Relaxed structures: AgCoRhF6

In AgCoRhF6, every Ag atom was replaced by Na or Cu. Each began in the structure of AgCoRhF6, and the atoms and the lattice relaxed within its symmetry.

AgCoRhF6 (P312), spin-polarized, relaxed in PBEsol (GPAW):
{"group": "P312", "cell": {"a": 5.342, "c": 5.061}, "sites": [["Ag", "1a", 0, 0, 0], ["Co", "1d", "1/3", "2/3", 0.5], ["F", "6l", 0.3572, 0.0047, 0.7076], ["Rh", "1f", "2/3", "1/3", 0.5]]}

AgCoRhF6 (P312), spin-polarized, relaxed in AM05+U (VASP):
{"group": "P312", "cell": {"a": 5.318, "c": 5.174}, "sites": [["Ag", "1a", 0, 0, 0], ["Co", "1d", "1/3", "2/3", 0.5], ["F", "6l", 0.3599, 0.0078, 0.7043], ["Rh", "1f", "2/3", "1/3", 0.5]]}

NaCoRhF6 (P312), spin-polarized, relaxed in PBEsol (GPAW):
{"group": "P312", "cell": {"a": 5.315, "c": 4.834}, "sites": [["Co", "1d", "1/3", "2/3", 0.5], ["F", "6l", 0.3549, 0.0053, 0.7163], ["Na", "1a", 0, 0, 0], ["Rh", "1f", "2/3", "1/3", 0.5]]}

CuCoRhF6 (P312), spin-polarized, relaxed in PBEsol (GPAW):
{"group": "P312", "cell": {"a": 5.235, "c": 4.513}, "sites": [["Co", "1d", "1/3", "2/3", 0.5], ["Cu", "1a", 0, 0, 0], ["F", "6l", 0.3385, 0.0013, 0.7382], ["Rh", "1f", "2/3", "1/3", 0.5]]}

CuCoRhF6 (P312), spin-polarized, relaxed in AM05+U (VASP):
{"group": "P312", "cell": {"a": 5.23, "c": 4.592}, "sites": [["Co", "1d", "1/3", "2/3", 0.5], ["Cu", "1a", 0, 0, 0], ["F", "6l", 0.3459, 0.0056, 0.7316], ["Rh", "1f", "2/3", "1/3", 0.5]]}

NaCoRhF6 (P312), held on the lattice of AgCoRhF6, spin-polarized, relaxed in r2SCAN (VASP):
{"group": "P312", "cell": {"a": 5.35, "c": 5.075}, "sites": [["Co", "1d", "1/3", "2/3", 0.5], ["F", "6l", 0.3592, 0.0071, 0.7096], ["Na", "1a", 0, 0, 0], ["Rh", "1f", "2/3", "1/3", 0.5]]}

NaCoRhF6 (P312), held on the lattice of AgCoRhF6, spin-polarized, relaxed in PBEsol (GPAW):
{"group": "P312", "cell": {"a": 5.342, "c": 5.061}, "sites": [["Co", "1d", "1/3", "2/3", 0.5], ["F", "6l", 0.3561, 0.006, 0.7075], ["Na", "1a", 0, 0, 0], ["Rh", "1f", "2/3", "1/3", 0.5]]}
